Relaxed structures: Ga5AlN4P2

One point defect at a time was put into Ga5AlN4P2: N vacancy (next to 1 Al and 3 Ga); P vacancy (next to 1 Al and 3 Ga); P vacancy (next to 4 Ga). The perfect cell has 36 atoms. Its lattice was held, and the atoms relaxed.

A neutral N vacancy (next to 1 Al and 3 Ga) in Ga5AlN4P2 (P3), 36-atom cell, spin-polarized, relaxed in r2SCAN:
35
Lattice="2.9368 5.0866 -5.5702 2.9368 -5.0866 -5.5702 -5.8735 0 -5.5702" pbc="T T T"
N 2.028 -0.019 -14.66
N -1.05 -1.655 -14.633
N -1.011 1.715 -14.602
Ga 0.001 0.028 -14.162
P 0.01 -0.022 -11.85
Ga -1.2 -1.732 -11.033
Ga 2.077 -0.187 -10.98
Ga -0.861 1.88 -11.027
N 1.871 -3.241 -9.079
N -0.97 -1.769 -9.068
N 2.018 -0.016 -9.017
N -0.936 1.8 -9.049
N 1.87 3.308 -9.027
Al -0.006 -3.39 -8.661
Al -2.821 1.944 -8.733
Al 2.917 1.674 -8.589
Ga 0.021 -0.017 -8.536
Ga -2.864 -1.771 -8.318
Ga 0.016 3.411 -8.263
Ga 2.894 -1.662 -8.216
P -2.954 1.66 -6.435
P 0 -3.413 -6.327
N -2.919 -1.721 -6.285
N -0.01 3.398 -6.255
N 2.906 -1.675 -6.185
P 0.081 -0.013 -6.189
P 2.883 1.593 -6.168
Ga -3.795 -0.211 -5.489
Ga -0.903 1.892 -5.476
Ga 1.733 3.404 -5.467
Ga 2.057 -3.221 -5.442
Ga -1.193 -1.726 -5.435
Ga 2.073 -0.259 -4.991
Ga -0.126 0.058 -3.135
P 0.014 -0.01 -0.798

A neutral N vacancy (next to 1 Al and 3 Ga) in Ga5AlN4P2 (P3), 36-atom cell, spin-polarized, relaxed in PBEsol (doubtful):
35
Lattice="2.934 5.0819 -5.5632 2.934 -5.0819 -5.5632 -5.868 0 -5.5632" pbc="T T T"
N -1.056 -1.656 -14.613
N 2.024 -0.025 -14.637
N -1.004 1.72 -14.579
Ga 0.003 0.022 -14.152
P 0.01 -0.022 -11.84
Ga -1.203 -1.727 -11.016
Ga 2.075 -0.187 -10.964
Ga -0.861 1.879 -11.01
N 1.887 -3.247 -9.067
N -0.973 -1.756 -9.054
N 2.016 -0.021 -9.004
N -0.927 1.794 -9.034
N 1.869 3.309 -9.015
Al -0.002 -3.391 -8.662
Al -2.827 1.917 -8.742
Al 2.916 1.671 -8.587
Ga 0.02 -0.011 -8.531
Ga -2.859 -1.77 -8.294
Ga 0.013 3.408 -8.251
Ga 2.895 -1.659 -8.201
P -2.956 1.66 -6.43
P 0.001 -3.408 -6.323
N -2.918 -1.718 -6.279
N -0.011 3.398 -6.254
N 2.895 -1.66 -6.17
P 0.086 -0.007 -6.179
P 2.872 1.585 -6.159
Ga -3.792 -0.211 -5.475
Ga -0.904 1.895 -5.472
Ga 1.73 3.404 -5.46
Ga 2.057 -3.214 -5.43
Ga -1.193 -1.721 -5.428
Ga 2.067 -0.259 -4.959
Ga -0.114 0.045 -3.146
P 0.016 -0.004 -0.805

A neutral P vacancy (next to 1 Al and 3 Ga) in Ga5AlN4P2 (P3), 36-atom cell, relaxed in r2SCAN:
{"group": "R3", "cell": {"a": 10.173, "c": 16.711}, "sites": [["Al", "3a", 0, 0, 0.2005], ["Al", "3a", 0, 0, 0.5171], ["Al", "3a", 0, 0, 0.8484], ["Ga", "9b", 0.0007, 0.6641, 0.4941], ["Ga", "9b", 0.0007, 0.3308, 0.8468], ["Ga", "9b", 0.0806, 0.8822, 0.9941], ["Ga", "9b", 0.0929, 0.8562, 0.3255], ["Ga", "9b", 0.0985, 0.5663, 0.3237], ["N", "9b", 0.0115, 0.6682, 0.7063], ["N", "9b", 0.1017, 0.8828, 0.2063], ["N", "9b", 0.1019, 0.8848, 0.8746], ["N", "9b", 0.1035, 0.882, 0.5391], ["P", "3a", 0, 0, 0.3756], ["P", "3a", 0, 0, 0.7089], ["P", "9b", 0.0037, 0.3411, 0.7077]]}

A neutral P vacancy (next to 1 Al and 3 Ga) in Ga5AlN4P2 (P3), 36-atom cell, relaxed in PBEsol:
{"group": "R3", "cell": {"a": 10.164, "c": 16.69}, "sites": [["Al", "3a", 0, 0, 0.1937], ["Al", "3a", 0, 0, 0.5182], ["Al", "3a", 0, 0, 0.8491], ["Ga", "9b", 0.0006, 0.3308, 0.8476], ["Ga", "9b", 0.0009, 0.6645, 0.4941], ["Ga", "9b", 0.0815, 0.8827, 0.9946], ["Ga", "9b", 0.0911, 0.8563, 0.3247], ["Ga", "9b", 0.0984, 0.5667, 0.3236], ["N", "9b", 0.0117, 0.6678, 0.7065], ["N", "9b", 0.1018, 0.8846, 0.8751], ["N", "9b", 0.102, 0.8825, 0.2057], ["N", "9b", 0.1039, 0.8817, 0.5392], ["P", "3a", 0, 0, 0.3769], ["P", "3a", 0, 0, 0.7092], ["P", "9b", 0.0028, 0.3398, 0.7081]]}

A neutral P vacancy (next to 4 Ga) in Ga5AlN4P2 (P3), 36-atom cell, relaxed in r2SCAN:
{"group": "R3", "cell": {"a": 10.173, "c": 16.711}, "sites": [["Al", "9b", 0, 0.6674, 0.8522], ["Ga", "3a", 0, 0, 0.1733], ["Ga", "3a", 0, 0, 0.5135], ["Ga", "3a", 0, 0, 0.8456], ["Ga", "9b", 0.001, 0.3336, 0.8282], ["Ga", "9b", 0.0869, 0.2063, 0.9939], ["Ga", "9b", 0.0945, 0.2353, 0.3245], ["Ga", "9b", 0.097, 0.5307, 0.3242], ["N", "9b", 0, 0.3236, 0.04], ["N", "9b", 0.0997, 0.5467, 0.8741], ["N", "9b", 0.1029, 0.5489, 0.2067], ["N", "9b", 0.1076, 0.5513, 0.5422], ["P", "3a", 0, 0, 0.3753], ["P", "3a", 0, 0, 0.7074], ["P", "9b", 0.001, 0.6722, 0.0449]]}

A neutral P vacancy (next to 4 Ga) in Ga5AlN4P2 (P3), 36-atom cell, relaxed in PBEsol:
{"group": "R3", "cell": {"a": 10.164, "c": 16.69}, "sites": [["Al", "9b", 0.0003, 0.668, 0.8528], ["Ga", "3a", 0, 0, 0.1743], ["Ga", "3a", 0, 0, 0.5141], ["Ga", "3a", 0, 0, 0.8454], ["Ga", "9b", 0.0002, 0.3347, 0.4946], ["Ga", "9b", 0.0859, 0.2042, 0.9944], ["Ga", "9b", 0.093, 0.2348, 0.3242], ["Ga", "9b", 0.0967, 0.5306, 0.324], ["N", "9b", 0.0104, 0.3437, 0.7068], ["N", "9b", 0.1018, 0.5473, 0.8734], ["N", "9b", 0.1031, 0.5485, 0.2064], ["N", "9b", 0.1084, 0.5512, 0.5423], ["P", "3a", 0, 0, 0.3756], ["P", "3a", 0, 0, 0.7071], ["P", "9b", 0.0016, 0.6717, 0.0448]]}
